Tetragonal Ta2WMo3 from first principles

Ta2WMo3 was derived from Ta2NbMo3 (P4/mmm) by replacing Nb by W.

How was it computed?
Structure relaxed by r2SCAN in our DFT code. Relaxed separately: PBEsol (our DFT code).

Computing times, on virtual CPUs of a shared AMD EPYC server
Method | k-points | One run
r2SCAN (our DFT code) | 12×12×4 | 44 s on 1 CPU
PBEsol (our DFT code) | 12×12×4 | 25 s on 1 CPU
LAK (VASP) | 12×12×4 | not given
r2SCAN-L (VASP) | 12×12×4 | not given
HSE06 (our DFT code) | 10×10×3 | 37 s on 4 CPUs
One run is the wall time to compute the 6-atom cell from scratch, at fixed geometry with those k-points, plus any analysis of its bands, orbitals and charges, which differs between methods.

The plasma energy is the unscreened one, from the bands' slopes on the Fermi surface, which was sampled on a fine grid of its own, and not on the k-mesh. It is not the plasmon's energy, which is shifted by transitions between bands. Among metals that have been measured, Drude fits to optical data mostly come within 10% of such values for simple and noble metals. They are up to about 40% lower for transition metals and their compounds, and lower still for strongly correlated ones. The mean over directions is a root mean square. Spin-orbit coupling can matter with Ta and W: in tests on metals with 5d elements, it lowered the plasma energy by 5% typically and 17% at most. The resistivity is only the part that phonons cause in a perfect, ordered crystal, by the Boltzmann equation with harmonic phonons and no thermal expansion. In tests, half of 74 compounds measured 1.1 to 2 times r2SCAN's value, or 1.2 to 2.1 times PBEsol's, in part from their defects. A quarter measured more, carbides often several times as much, and a few about a third less than was computed. Spin-orbit coupling is left out, and can matter with Ta or W: in tests with Ta, W, Re, Ir and Pt, leaving it out put the resistivity 4 to 36% low. The mean over directions is the inverse of the mean conductivity, and is near a polycrystal's value.

Where are the atoms?
The crystal is tetragonal (P4/mmm). Its primitive cell in POSCAR format:
Ta2WMo3
1.0
3.1956 0 0
0 3.1956 0
0 0 9.6121
W Mo Ta
1 3 2
Direct
0 0 0
0.5 0.5 0.5
0.5 0.5 0.1616
0.5 0.5 0.8384
0 0 0.3326
0 0 0.6674

What does the calculation predict?
Property | r2SCAN | PBEsol
Formation energy (eV/atom) | −0.163 | −0.156
Volume per atom (Å³) | 16.36 | 16.06
Resistivity from phonons at 300 K (mean over directions), in μΩ cm | 4.45 | 4.34
Drude plasma energy (mean over directions), in eV | 7.04 | 7.25

It has no band gap in r2SCAN. It has none in HSE06 either.

What is known of its stability?
At 0 K, r2SCAN finds no imaginary vibration in a supercell of 192 atoms.